Relaxed structures: PdAuO2

In PdAuO2, one Au atom in 8 was replaced by Cu, Ga or In. All runs used one cell of 32 atoms, in which the atoms and the lattice relaxed.

PdAuO2 (P63/mmc), relaxed in r2SCAN:
{"group": "P6_3/mmc", "cell": {"a": 3.227, "c": 12.019}, "sites": [["Au", "2d", "1/3", "2/3", 0.75], ["O", "4f", "1/3", "2/3", 0.5814], ["Pd", "2a", 0, 0, 0]]}

PdAuO2 (P63/mmc), relaxed in PBEsol:
{"group": "P6_3/mmc", "cell": {"a": 3.188, "c": 12.043}, "sites": [["Au", "2c", "1/3", "2/3", 0.25], ["O", "4f", "1/3", "2/3", 0.0821], ["Pd", "2a", 0, 0, 0]]}

PdAuO2 (P63/mmc), relaxed in r2SCAN+SOC:
{"group": "P6_3/mmc", "cell": {"a": 3.227, "c": 12.003}, "sites": [["Au", "2c", "1/3", "2/3", 0.25], ["O", "4f", "1/3", "2/3", 0.0818], ["Pd", "2a", 0, 0, 0]]}

PdAuO2 (P63/mmc), relaxed in HISS:
{"group": "P6_3/mmc", "cell": {"a": 3.24, "c": 11.745}, "sites": [["Au", "2d", "1/3", "2/3", 0.75], ["O", "4f", "1/3", "2/3", 0.5783], ["Pd", "2a", 0, 0, 0]]}

PdAuO2 (P63/mmc), relaxed in HSE06:
{"group": "P6_3/mmc", "cell": {"a": 3.25, "c": 11.824}, "sites": [["Au", "2c", "1/3", "2/3", 0.25], ["O", "4f", "1/3", "2/3", 0.0787], ["Pd", "2a", 0, 0, 0]]}

Cu substituting for Au in PdAuO2 (P63/mmc), 1 in 8, relaxed in r2SCAN:
{"group": "P-6m2", "cell": {"a": 6.454, "c": 11.909}, "sites": [["Au", "1f", "2/3", "1/3", 0.5], ["Au", "3j", 0.5002, 0.0004, 0], ["Au", "3k", 0.1641, 0.3283, 0.5], ["Cu", "1a", 0, 0, 0], ["O", "2g", 0, 0, 0.1559], ["O", "2i", "2/3", "1/3", 0.33], ["O", "6n", 0.165, 0.3301, 0.3299], ["O", "6n", 0.5005, 0.001, 0.1685], ["Pd", "2h", "1/3", "2/3", 0.2498], ["Pd", "6n", 0.3304, 0.1652, 0.247]]}

Cu substituting for Au in PdAuO2 (P63/mmc), 1 in 8, relaxed in PBEsol:
{"group": "P-6m2", "cell": {"a": 6.382, "c": 11.926}, "sites": [["Au", "1f", "2/3", "1/3", 0.5], ["Au", "3j", 0.0007, 0.5003, 0], ["Au", "3k", 0.1642, 0.3285, 0.5], ["Cu", "1a", 0, 0, 0], ["O", "2g", 0, 0, 0.1558], ["O", "2i", "2/3", "1/3", 0.3305], ["O", "6n", 0.1653, 0.3306, 0.3305], ["O", "6n", 0.5001, 0.0002, 0.1678], ["Pd", "2h", "1/3", "2/3", 0.2499], ["Pd", "6n", 0.3303, 0.1651, 0.247]]}

Cu substituting for Au in PdAuO2 (P63/mmc), 1 in 8, relaxed in r2SCAN+SOC:
{"group": "P-6m2", "cell": {"a": 6.456, "c": 11.894}, "sites": [["Au", "1f", "2/3", "1/3", 0.5], ["Au", "3j", 0.5002, 0.0004, 0], ["Au", "3k", 0.1639, 0.3278, 0.5], ["Cu", "1a", 0, 0, 0], ["O", "2g", 0, 0, 0.156], ["O", "2i", "2/3", "1/3", 0.3304], ["O", "6n", 0.1651, 0.3302, 0.3303], ["O", "6n", 0.5005, 0.0009, 0.1682], ["Pd", "2h", "1/3", "2/3", 0.2499], ["Pd", "6n", 0.3304, 0.1652, 0.247]]}

Cu substituting for Au in PdAuO2 (P63/mmc), 1 in 8, relaxed in HSE06:
{"group": "P-6m2", "cell": {"a": 6.489, "c": 11.751}, "sites": [["Au", "1f", "2/3", "1/3", 0.5], ["Au", "3j", 0.5036, 0.0072, 0], ["Au", "3k", 0.1604, 0.3207, 0.5], ["Cu", "1a", 0, 0, 0], ["O", "2g", 0, 0, 0.1585], ["O", "2i", "2/3", "1/3", 0.329], ["O", "6n", 0.1624, 0.3248, 0.327], ["O", "6n", 0.5031, 0.0062, 0.1713], ["Pd", "2h", "1/3", "2/3", 0.2498], ["Pd", "6n", 0.3308, 0.1654, 0.2473]]}

Ga substituting for Au in PdAuO2 (P63/mmc), 1 in 8, relaxed in r2SCAN:
{"group": "P-6m2", "cell": {"a": 6.498, "c": 11.902}, "sites": [["Au", "1f", "2/3", "1/3", 0.5], ["Au", "3j", 0.5023, 0.0046, 0], ["Au", "3k", 0.163, 0.326, 0.5], ["Ga", "1a", 0, 0, 0], ["O", "2g", 0, 0, 0.1512], ["O", "2i", "2/3", "1/3", 0.3309], ["O", "6n", 0.1639, 0.3278, 0.3299], ["O", "6n", 0.5018, 0.0036, 0.1697], ["Pd", "2h", "1/3", "2/3", 0.2498], ["Pd", "6n", 0.3311, 0.1655, 0.2495]]}

Ga substituting for Au in PdAuO2 (P63/mmc), 1 in 8, relaxed in PBEsol:
{"group": "P-6m2", "cell": {"a": 6.416, "c": 11.935}, "sites": [["Au", "1f", "2/3", "1/3", 0.5], ["Au", "3j", 0.5014, 0.0029, 0], ["Au", "3k", 0.1638, 0.3275, 0.5], ["Ga", "1a", 0, 0, 0], ["O", "2g", 0, 0, 0.1561], ["O", "2i", "2/3", "1/3", 0.331], ["O", "6n", 0.1651, 0.3302, 0.3311], ["O", "6n", 0.5012, 0.0025, 0.169], ["Pd", "2h", "1/3", "2/3", 0.2497], ["Pd", "6n", 0.3308, 0.1654, 0.2494]]}

Ga substituting for Au in PdAuO2 (P63/mmc), 1 in 8, relaxed in r2SCAN+SOC:
{"group": "P-6m2", "cell": {"a": 6.499, "c": 11.89}, "sites": [["Au", "1f", "2/3", "1/3", 0.5], ["Au", "3j", 0.5025, 0.005, 0], ["Au", "3k", 0.1625, 0.325, 0.5], ["Ga", "1a", 0, 0, 0], ["O", "2g", 0, 0, 0.1516], ["O", "2i", "2/3", "1/3", 0.3313], ["O", "6n", 0.1639, 0.3278, 0.3303], ["O", "6n", 0.5018, 0.0037, 0.1693], ["Pd", "2h", "1/3", "2/3", 0.2499], ["Pd", "6n", 0.3312, 0.1656, 0.2495]]}

Ga substituting for Au in PdAuO2 (P63/mmc), 1 in 8, relaxed in HSE06:
{"group": "P-6m2", "cell": {"a": 6.528, "c": 11.771}, "sites": [["Au", "1f", "2/3", "1/3", 0.5], ["Au", "3j", 0.5067, 0.0133, 0], ["Au", "3k", 0.1594, 0.3188, 0.5], ["Ga", "1a", 0, 0, 0], ["O", "2g", 0, 0, 0.1496], ["O", "2i", "2/3", "1/3", 0.3308], ["O", "6n", 0.1606, 0.3211, 0.3273], ["O", "6n", 0.5048, 0.0095, 0.1717], ["Pd", "2h", "1/3", "2/3", 0.2499], ["Pd", "6n", 0.3315, 0.1658, 0.2498]]}

In substituting for Au in PdAuO2 (P63/mmc), 1 in 8, relaxed in r2SCAN:
{"group": "P-6m2", "cell": {"a": 6.476, "c": 12.068}, "sites": [["Au", "1f", "2/3", "1/3", 0.5], ["Au", "3j", 0.0003, 0.5002, 0], ["Au", "3k", 0.1689, 0.3378, 0.5], ["In", "1a", 0, 0, 0], ["O", "2g", 0, 0, 0.1741], ["O", "2i", "2/3", "1/3", 0.3314], ["O", "6n", 0.0008, 0.5004, 0.1686], ["O", "6n", 0.1686, 0.3371, 0.3327], ["Pd", "2h", "1/3", "2/3", 0.2502], ["Pd", "6n", 0.3339, 0.1669, 0.2527]]}

In substituting for Au in PdAuO2 (P63/mmc), 1 in 8, relaxed in PBEsol:
{"group": "P-6m2", "cell": {"a": 6.394, "c": 12.115}, "sites": [["Au", "1f", "2/3", "1/3", 0.5], ["Au", "3j", 0.0007, 0.5003, 0], ["Au", "3k", 0.1695, 0.3391, 0.5], ["In", "1a", 0, 0, 0], ["O", "2g", 0, 0, 0.1764], ["O", "2i", "2/3", "1/3", 0.332], ["O", "6n", 0.0007, 0.5003, 0.1682], ["O", "6n", 0.1689, 0.3378, 0.3338], ["Pd", "2h", "1/3", "2/3", 0.2501], ["Pd", "6n", 0.3338, 0.1669, 0.2528]]}

In substituting for Au in PdAuO2 (P63/mmc), 1 in 8, relaxed in r2SCAN+SOC:
{"group": "P-6m2", "cell": {"a": 6.473, "c": 12.064}, "sites": [["Au", "1f", "2/3", "1/3", 0.5], ["Au", "3j", 0.001, 0.5005, 0], ["Au", "3k", 0.1695, 0.3391, 0.5], ["In", "1a", 0, 0, 0], ["O", "2g", 0, 0, 0.1743], ["O", "2i", "2/3", "1/3", 0.3318], ["O", "6n", 0.0013, 0.5006, 0.1681], ["O", "6n", 0.1688, 0.3377, 0.3332], ["Pd", "2h", "1/3", "2/3", 0.2501], ["Pd", "6n", 0.3339, 0.1669, 0.2527]]}

In substituting for Au in PdAuO2 (P63/mmc), 1 in 8, relaxed in HSE06 (doubtful: the cells may differ in a second way, such as a distortion that only some of them made, so their differences needn't come from the stated change):
{"group": "P-6m2", "cell": {"a": 6.455, "c": 12.119}, "sites": [["Au", "1f", "2/3", "1/3", 0.5], ["Au", "3j", 0.0231, 0.5116, 0], ["Au", "3k", 0.18, 0.36, 0.5], ["In", "1a", 0, 0, 0], ["O", "2g", 0, 0, 0.1916], ["O", "2i", "2/3", "1/3", 0.3233], ["O", "6n", 0.0231, 0.5116, 0.1664], ["O", "6n", 0.1798, 0.3595, 0.3346], ["Pd", "2h", "1/3", "2/3", 0.2499], ["Pd", "6n", 0.3341, 0.1671, 0.2554]]}
